Relaxed structures: PtNiSi2

In PtNiSi2, every Pt atom was replaced by Co or Pd. Each began in the structure of PtNiSi2, and the atoms and the lattice relaxed within its symmetry.

CoNiSi2 (Pmn21), held on the lattice of PtNiSi2, relaxed in PBEsol (VASP):
{"group": "Pmn2_1", "cell": {"a": 3.499, "b": 5.34, "c": 5.755}, "sites": [["Co", "2a", 0, 0.2526, 0.6988], ["Ni", "2a", 0, 0.7546, 0.8037], ["Si", "2a", 0, 0.4399, 0.0811], ["Si", "2a", 0, 0.9338, 0.4164]]}
